Relaxed structures: CSi3

One point defect at a time was put into strained CSi3: Si vacancy (site 5 of 6); C vacancy (site 2 of 2). The perfect cell has 32 atoms. Its lattice was held, and the atoms relaxed.

CSi3 (P3m1), under -0.5% of biaxial strain in the (0001) plane, relaxed in PBEsol (VASP):
{"group": "P3m1", "cell": {"a": 3.369, "c": 11.781}, "sites": [["C", "1a", 0, 0, 0.5831], ["C", "1c", "2/3", "1/3", 0.1667], ["Si", "1a", 0, 0, 0.1213], ["Si", "1a", 0, 0, 0.4216], ["Si", "1a", 0, 0, 0.9222], ["Si", "1b", "1/3", "2/3", 0.6287], ["Si", "1b", "1/3", "2/3", 0.8278], ["Si", "1c", "2/3", "1/3", 0.3286]]}

A neutral Si vacancy (site 5 of 6) in CSi3 (P3m1), under -0.5% of biaxial strain in the (0001) plane, 32-atom cell, relaxed in PBEsol (VASP):
{"group": "P3m1", "cell": {"a": 6.737, "c": 11.781}, "sites": [["C", "1a", 0, 0, 0.5867], ["C", "1c", "2/3", "1/3", 0.1581], ["C", "3d", 0.1666, 0.3332, "1/6"], ["C", "3d", 0.5015, 0.0031, 0.5851], ["Si", "1a", 0, 0, 0.1184], ["Si", "1a", 0, 0, 0.4252], ["Si", "1a", 0, 0, 0.9175], ["Si", "1b", "1/3", "2/3", 0.6489], ["Si", "1c", "2/3", "1/3", 0.3212], ["Si", "3d", 0.0027, 0.5014, 0.1119], ["Si", "3d", 0.0816, 0.5408, 0.9124], ["Si", "3d", 0.1672, 0.3345, 0.3282], ["Si", "3d", 0.337, 0.1685, 0.6344], ["Si", "3d", 0.3524, 0.1762, 0.8357], ["Si", "3d", 0.5021, 0.0042, 0.4244]]}
